Computed properties of Ni2AgPb (P4/mmm)

Ni2AgPb was built from Ni2CuSn (Pmmn) by replacing Sn by Pb, then replacing Cu by Ag, then relaxing it anew from a structure of space group P4/mmm.

How was it computed?
VASP relaxed the cell in PBEsol, with PBE PAW potentials (Ni, Ag, Pb_d), a 450 eV cutoff, Gaussian smearing of 0.1 eV. That geometry also served for the hybrid HSE06 (VASP).

Computing times, on virtual CPUs of a shared Intel Xeon server
Method | k-points | One run
PBEsol (VASP) | 10×10×10 | 68 s on 1 CPU
MVS (VASP) | 10×10×10 | 5.8 min on 1 CPU
r2SCAN (VASP) | 10×10×10 | 2.7 min on 2 CPUs
HSE06 (VASP) | 10×10×10 | 38 min on 16 CPUs
RPA@r2SCAN (VASP) | n/a | 62 min on 16 CPUs
One run is the wall time to compute the 4-atom cell from scratch, at fixed geometry with those k-points, plus any analysis of its bands, orbitals and charges, which differs between methods. HSE06 (VASP) takes its exact exchange from every second k-point along each axis. The RPA's time for a cell covers about twenty starts of its program, on the primitive cell and several k-meshes, which count as one run.

A machine-learned potential finds that this structure, once disturbed, distorts and gains at least 21 meV per atom. The properties listed below are for a state with no moment on Ni. HSE06 tends to make a metal's bands too wide and its moments too large, so a GGA is often nearer to measurement. The density of states is a broadened average over interpolated bands, and can be 20% or more from the value at the Fermi level itself. The k-mesh alone can make changes of about 3% in the density of states, so its trend here is hardly resolved.

Where are the atoms?
{"space_group": "P4/mmm (No. 123)", "abc_angstrom": [4.193, 4.193, 3.399], "angles": [90, 90, 90], "sites": [["Ni", "2e", 0, 0.5, 0.5], ["Ag", "1a", 0, 0, 0], ["Pb", "1c", 0.5, 0.5, 0]]}

What does the calculation predict?
Property | Method and value
Formation energy (eV/atom) | PBEsol gives 0.197
Volume per atom (Å³) | PBEsol gives 14.94
Density of states within 0.4 eV of E_F (states/eV per atom) | PBEsol gives 0.61, HSE06 gives 0.39

It has no band gap in PBEsol, and the states at the Fermi level are mainly Ni d. It has none in HSE06 either. The force field EAM disagrees on the volume per atom, giving 17.38 Å³.

What is known of its stability?
At 0 K, PBEsol finds no imaginary vibration at the zone centre, though the machine-learned potential MACE-MPA-0 finds it unstable, with imaginary vibration in a supercell of 32 atoms (down to 62i cm⁻¹). In PBEsol another structure, of space group Fm-3m, lies 33 meV/atom lower. The RPA's numerical error is about 5 meV per atom in a crystal with a clear gap and 15 in one without, or at times three times that, so it doesn't resolve smaller differences. Its formation energies count from magnetic elements whose own energies can be 0.1 to 0.2 eV per atom off. In RPA@r2SCAN (VASP), at the PBEsol geometry and so with some strain energy, this crystal's formation energy from the elements is 0.225 eV/atom, and another structure, of space group I4/mmm, lies 74 meV/atom lower.